Relaxed structures: NiAuSi4

Hydrostatic pressure was applied to NiAuSi4. The atoms and the lattice relaxed at each pressure.

NiAuSi4 (P4/mmm), at 1.5 GPa, relaxed in PBE (Quantum ESPRESSO):
{"group": "P4/mmm", "cell": {"a": 3.893, "c": 6.195}, "sites": [["Au", "1a", 0, 0, 0], ["Ni", "1d", 0.5, 0.5, 0.5], ["Si", "4i", 0, 0.5, 0.28]]}

NiAuSi4 (P4/mmm), at 3 GPa, relaxed in PBE (Quantum ESPRESSO):
{"group": "P4/mmm", "cell": {"a": 3.874, "c": 6.187}, "sites": [["Au", "1a", 0, 0, 0], ["Ni", "1d", 0.5, 0.5, 0.5], ["Si", "4i", 0, 0.5, 0.28]]}

NiAuSi4 (P4/mmm), at 4.5 GPa, relaxed in PBE (Quantum ESPRESSO):
{"group": "P4/mmm", "cell": {"a": 3.856, "c": 6.176}, "sites": [["Au", "1a", 0, 0, 0], ["Ni", "1d", 0.5, 0.5, 0.5], ["Si", "4i", 0, 0.5, 0.28]]}

NiAuSi4 (P4/mmm), at 6 GPa, relaxed in PBE (Quantum ESPRESSO):
{"group": "P4/mmm", "cell": {"a": 3.84, "c": 6.161}, "sites": [["Au", "1a", 0, 0, 0], ["Ni", "1d", 0.5, 0.5, 0.5], ["Si", "4i", 0, 0.5, 0.28]]}
